Relaxed structures: CaMn2O4

In CaMn2O4, every Ca atom was replaced by Mg, Sr, Cd or Hg. Each began in the structure of CaMn2O4, and the atoms and the lattice relaxed within its symmetry.

CaMn2O4 (C2/c), spin-polarized, relaxed in PBE (VASP):
{"group": "C2/c", "cell": {"a": 6.861, "b": 9.1, "c": 6.439, "beta": 122.18}, "sites": [["Ca", "4e", 0, 0.375, 0.25], ["Mn", "4a", 0, 0, 0], ["Mn", "4c", 0.25, 0.25, 0], ["O", "8f", 0.0416, 0.208, 0.5354], ["O", "8f", 0.2437, 0.458, 0.0354]]}

SrMn2O4 (C2/c), spin-polarized, unstable to distortion according to a learned potential, relaxed in PBE (VASP):
{"group": "C2/c", "cell": {"a": 6.889, "b": 9.232, "c": 6.868, "beta": 120.08}, "sites": [["Mn", "4a", 0, 0, 0], ["Mn", "4c", 0.25, 0.25, 0], ["O", "8f", 0.0397, 0.2041, 0.5367], ["O", "8f", 0.2469, 0.4541, 0.0368], ["Sr", "4e", 0, 0.3751, 0.25]]}

HgMn2O4 (C2/c), spin-polarized, relaxed in PBE (VASP):
{"group": "C2/c", "cell": {"a": 8.391, "b": 8.252, "c": 6.609, "beta": 129.4}, "sites": [["Hg", "4e", 0, 0.3751, 0.25], ["Mn", "4a", 0, 0, 0], ["Mn", "4c", 0.25, 0.25, 0], ["O", "8f", 0.0001, 0.232, 0.9604], ["O", "8f", 0.2102, 0.018, 0.9603]]}

SrMn2O4 (Fddd), held on the lattice of CaMn2O4, spin-polarized, relaxed in PBE (VASP):
{"group": "Fddd", "origin": 2, "cell": {"a": 6.86, "b": 9.101, "c": 10.9}, "sites": [["Mn", "16c", 0, 0, 0], ["O", "32h", 0.0218, 0.2939, 0.4754], ["Sr", "8b", 0.125, 0.125, 0.625]]}
